Relaxed structures: HfZr2N3

The amount of O in HfZr2N3 was varied, by putting it in place of one N atom (next to 6 Zr) in cells of 24 and 12 atoms. In each cell the atoms and the lattice relaxed.

O substituting for N (next to 6 Zr) in HfZr2N3 (P-3m1), 8.33% O, relaxed in PBEsol (VASP):
{"group": "P-3m1", "cell": {"a": 6.401, "c": 7.876}, "sites": [["Hf", "1a", 0, 0, 0], ["Hf", "3e", 0, 0.5, 0], ["N", "2d", "1/3", "2/3", 0.1589], ["N", "3f", 0, 0.5, 0.5], ["N", "6i", 0.1658, 0.3317, 0.8392], ["O", "1b", 0, 0, 0.5], ["Zr", "2d", "1/3", "2/3", 0.6662], ["Zr", "6i", 0.1712, 0.3425, 0.3307]]}

O substituting for N (next to 6 Zr) in HfZr2N3 (P-3m1), 16.7% O, relaxed in PBEsol (VASP):
12
Lattice="3.1945 0 0 -1.5973 2.7665 0 0 0 15.8079" pbc="T T T"
Hf 0 0 0.005
N 1.597 0.922 1.25
Zr 0 1.844 2.552
O 0 0 3.952
Zr 1.597 0.922 5.352
N 0 1.844 6.654
Hf 0 0 7.899
N 1.597 0.922 9.179
Zr 0 1.844 10.556
N 0 0 11.856
Zr 1.597 0.922 13.156
N 0 1.844 14.533
